Relaxed structures: IrWO5

In IrWO5, one W atom in 4 was replaced by Nb, Mo or Ta. All runs used one cell of 28 atoms, in which the atoms and the lattice relaxed.

Nb substituting for W in IrWO5 (Amm2), 1 in 4, relaxed in PBE:
28
Lattice="-1.9232 3.7889 6.2827 2.0251 -3.7889 6.2506 7.8974 0.0004 -0.0642" pbc="T T T"
O 6.917 -0.026 0.744
O 2.967 0.027 0.776
Ir 0.997 0 1.206
Ir 4.946 0 1.193
O 1.013 0 3.145
O 4.962 0 3.157
O 4.979 -1.889 5.02
O 8.923 -1.938 5.001
Nb 1.028 0 4.966
W 4.976 0 4.958
O 4.975 1.889 5.02
O 1.032 1.939 5.065
O 3.048 -0.001 5.414
O 6.912 0.002 5.382
O 4.993 0 7.03
O 1.045 0 7.101
Ir 6.978 0.001 7.449
O 3.017 -1.895 7.466
O 6.975 -1.893 7.452
Ir 3.015 0 7.481
O -0.921 1.895 7.498
O 3.019 1.894 7.485
O 3.036 0.014 9.44
O 6.99 -0.014 9.408
W 3.05 -0.001 11.236
W 7.005 0.001 11.204
O 1.082 0 11.633
O 5.031 0 11.639

Mo substituting for W in IrWO5 (Amm2), 1 in 4, relaxed in PBE:
28
Lattice="-1.9235 3.7842 6.2438 2.0247 -3.7842 6.2117 7.8969 0.0002 -0.0642" pbc="T T T"
O 6.918 0 0.749
O 2.966 0 0.781
Ir 0.997 0 1.235
Ir 4.945 0 1.183
O 4.961 0 3.135
O 1.013 0 3.17
W 4.976 0 4.932
O 4.977 -1.894 4.99
O 8.924 -1.903 4.95
Mo 1.027 0 4.955
O 1.029 1.904 5.014
O 4.976 1.894 4.99
O 6.93 0.001 5.32
O 3.028 -0.001 5.352
O 1.044 0 7.007
O 4.993 0 6.994
O 3.02 -1.888 7.434
O 6.972 -1.893 7.389
Ir 3.018 0.003 7.424
Ir 6.975 -0.003 7.392
O 3.02 1.894 7.421
O -0.924 1.889 7.466
O 7 -0.006 9.346
O 3.024 0.006 9.379
W 7.003 0.013 11.142
W 3.05 -0.013 11.174
O 1.081 0 11.602
O 5.03 0 11.553

Ta substituting for W in IrWO5 (Amm2), 1 in 4, relaxed in PBE:
28
Lattice="-1.9236 3.79 6.2807 2.0254 -3.79 6.2486 7.8985 0.0002 -0.0642" pbc="T T T"
O 6.918 -0.029 0.744
O 2.968 0.029 0.776
Ir 0.997 0 1.202
Ir 4.947 0 1.195
O 1.013 0 3.143
O 4.963 0 3.158
O 4.98 -1.888 5.019
O 8.924 -1.94 5.003
Ta 1.028 0 4.975
W 4.977 0 4.958
O 4.976 1.888 5.019
O 1.031 1.941 5.067
O 3.037 -0.001 5.406
O 6.924 0.001 5.375
O 4.994 0 7.025
O 1.045 0 7.1
Ir 6.976 0.001 7.449
O 3.017 -1.898 7.458
O 6.977 -1.894 7.45
Ir 3.019 -0.001 7.481
O -0.921 1.898 7.49
O 3.018 1.894 7.482
O 3.042 0.014 9.438
O 6.985 -0.013 9.406
W 3.051 0.001 11.234
W 7.005 -0.001 11.202
O 1.082 0 11.62
O 5.031 0 11.636
